Relaxed structures: Si3C2Ge

The amount of P in Si3C2Ge was varied, by putting it in place of one C atom in cells of 30 and 12 atoms. In each cell the atoms and the lattice relaxed.

Si3C2Ge (Imm2), relaxed in r2SCAN (VASP):
{"group": "Imm2", "cell": {"a": 3.239, "b": 10.116, "c": 4.807}, "sites": [["C", "4d", 0, 0.1741, 0.9971], ["Ge", "2b", 0, 0.5, 0.9895], ["Si", "2a", 0, 0, 0.8307], ["Si", "4d", 0, 0.3094, 0.7178]]}

Si3C2Ge (Imm2), relaxed in PBE (VASP):
{"group": "Imm2", "cell": {"a": 3.24, "b": 10.189, "c": 4.841}, "sites": [["C", "4d", 0, 0.1746, 0.9967], ["Ge", "2b", 0, 0.5, 0.9879], ["Si", "2a", 0, 0, 0.8353], ["Si", "4d", 0, 0.3086, 0.7167]]}

P substituting for C in Si3C2Ge (Imm2), 10% P, relaxed in r2SCAN (VASP):
30
Lattice="5.0469 5.0971 2.3951 -5.0491 5.1026 -2.4022 -6.733 -0.002 4.8023" pbc="T T T"
Si -5.045 5.107 -1.568
Ge -6.734 5.122 -0.012
Ge -3.402 5.118 0.022
Si -3.614 3.147 1.222
Si 0.241 3.136 1.209
Si -0.025 7.029 1.318
Si -6.784 3.232 1.356
Si -3.366 7.044 1.35
Si -6.725 6.861 1.536
C -8.445 3.326 2.41
C -5.122 3.322 2.407
C 1.761 3.32 2.395
P -1.684 3.372 2.41
C -5.012 6.84 2.449
C 1.63 6.842 2.362
C -1.696 6.97 2.393
C -8.426 6.822 2.469
Si 1.681 5.094 3.225
Si -8.446 5.053 3.297
Si -5.025 5.078 3.271
Si -1.687 5.375 3.386
Si -5.019 1.905 3.728
Si -8.436 1.935 3.752
Si -8.363 8.249 3.761
Si -5.051 8.252 3.76
C -6.7 1.73 4.748
Ge -6.729 5.1 4.795
Ge 0.051 5.077 4.822
C -6.713 8.423 4.803
Ge -3.39 5.087 4.863

P substituting for C in Si3C2Ge (Imm2), 10% P, relaxed in PBE (VASP):
30
Lattice="5.0221 5.131 2.4244 -5.0247 5.1369 -2.4316 -6.6962 -0.0018 4.8528" pbc="T T T"
Si -5.019 5.139 -1.623
Ge -0.001 5.138 0.003
Ge -6.699 5.155 -0.006
Ge -3.391 5.156 0.036
Si 0.243 3.148 1.222
Si -3.596 3.159 1.237
Si -0.024 7.086 1.339
Si -6.749 3.248 1.376
Si -3.349 7.103 1.372
Si -6.69 6.908 1.56
C -8.402 3.343 2.437
C -5.096 3.339 2.435
C 1.753 3.336 2.427
P -1.675 3.39 2.444
C 1.626 6.892 2.388
C -1.685 7.026 2.421
C -8.388 6.873 2.496
C -4.983 6.89 2.479
Si 1.676 5.127 3.225
Si -8.409 5.088 3.299
Si -4.996 5.111 3.276
Si -1.675 5.415 3.402
Si -4.989 1.928 3.773
Si -8.389 1.956 3.796
Si -8.318 8.294 3.805
Si -5.022 8.299 3.805
C -6.666 1.743 4.796
Ge -3.377 5.119 4.93
Ge 0.065 5.111 4.889
C -6.675 8.474 4.855

P substituting for C in Si3C2Ge (Imm2), 25% P, relaxed in r2SCAN (VASP):
12
Lattice="-3.497 0.0178 -4.8244 -3.4955 -0.0104 4.8234 1.7423 5.1653 2.3971" pbc="T T T"
Ge -5.221 0.029 -2.42
Ge -1.77 0.013 -2.385
C -1.754 3.353 -2.415
Si -1.75 5.128 -1.547
Si -1.761 1.956 -1.028
C -3.511 1.847 -0.017
Si -3.496 0.267 0.993
Si -3.724 3.25 1.229
Si 0.215 3.161 1.218
P -1.752 3.418 2.378
Si -1.743 1.781 3.913
C -3.481 1.685 4.825

P substituting for C in Si3C2Ge (Imm2), 25% P, relaxed in PBE (VASP):
12
Lattice="-3.5234 0.0176 -4.851 -3.5217 -0.0102 4.8498 1.7554 5.1895 2.4106" pbc="T T T"
Ge -5.258 0.033 -2.435
Ge -1.785 0.012 -2.397
C -1.768 3.363 -2.426
Si -1.762 5.148 -1.565
Si -1.775 1.971 -1.023
C -3.536 1.861 -0.021
Si -3.523 0.272 0.993
Si 0.223 3.166 1.229
Si -3.759 3.262 1.239
P -1.765 3.435 2.385
Si -1.756 1.797 3.942
C -3.508 1.691 4.849
